Tetragonal Sn3In2O6 from first principles

This crystal was derived from Pb3In2O6 (I4/mmm; itself made from Ba3In2O6 by substitution) by replacing Pb by Sn.

The geometry is from r2SCAN (our DFT code, 500 eV cutoff) under symmetry constraints. Single-point runs followed with the hybrid HSE06 (our DFT code). Values from PBEsol (our DFT code) follow a separate relaxation.

Computing times, on virtual CPUs of a shared Intel Xeon (Granite Rapids) server
Method | k-points | One run
r2SCAN (our DFT code) | 6×6×6 | 44 s on 1 CPU
r2SCAN (VASP) | 6×6×6 | not given
PBEsol (our DFT code) | 6×6×6 | 17 s on 1 CPU
r2SCAN (our DFT code, second run) | 6×6×6 | 53 s on 1 CPU
HSE06 (our DFT code) | 3×3×3 | 1.7 min on 2 CPUs
One run is the wall time to compute the 11-atom cell from scratch, at fixed geometry with those k-points, plus any analysis of its bands, orbitals and charges, which differs between methods.

A machine-learned potential finds that this structure, once disturbed, distorts and gains at least 182 meV per atom. In r2SCAN, the conduction edge lies off the points of symmetry and was only roughly located, which at times puts the electron mass 10% or more off. In r2SCAN, the valence edge lies off the points of symmetry and was only roughly located, which at times puts the hole mass 10% or more off.

The crystal is tetragonal (I4/mmm). Its primitive cell in POSCAR format:
Sn3In2O6
1.0
0 -4.1074 0
-4.1074 0 0
2.0537 -2.0537 -10.1545
O In Sn
6 2 3
Direct
0.793 0.207 0.4139
0.207 0.793 0.5861
0.4206 0.0794 0.1588
0.9206 0.5794 0.1588
0.5794 0.9206 0.8412
0.0794 0.4206 0.8412
0.8988 0.1012 0.2025
0.1012 0.8988 0.7975
0.6902 0.3098 0.6197
0.3098 0.6902 0.3803
0.5 0.5 0

Property | Method and value
Band gap (eV) | r2SCAN gives 0.40, HSE06 gives 0.90, PBEsol gives 0.12
Formation energy (eV/atom) | r2SCAN gives −1.111, PBEsol gives −1.076
Volume per atom (Å³) | r2SCAN gives 15.57, PBEsol gives 15.38
Harmonic-mean electron mass (m_e) | r2SCAN gives 0.362
Harmonic-mean hole mass (m_e) | r2SCAN gives 0.67
Highest TO phonon at Γ (cm⁻¹) | PBEsol gives 582

In r2SCAN the gap is direct; the valence edge is mainly O p and Sn s; the conduction edge is mainly Sn p and O p.

At 0 K, PBEsol finds it unstable, with imaginary vibration at the zone centre (down to 161i cm⁻¹).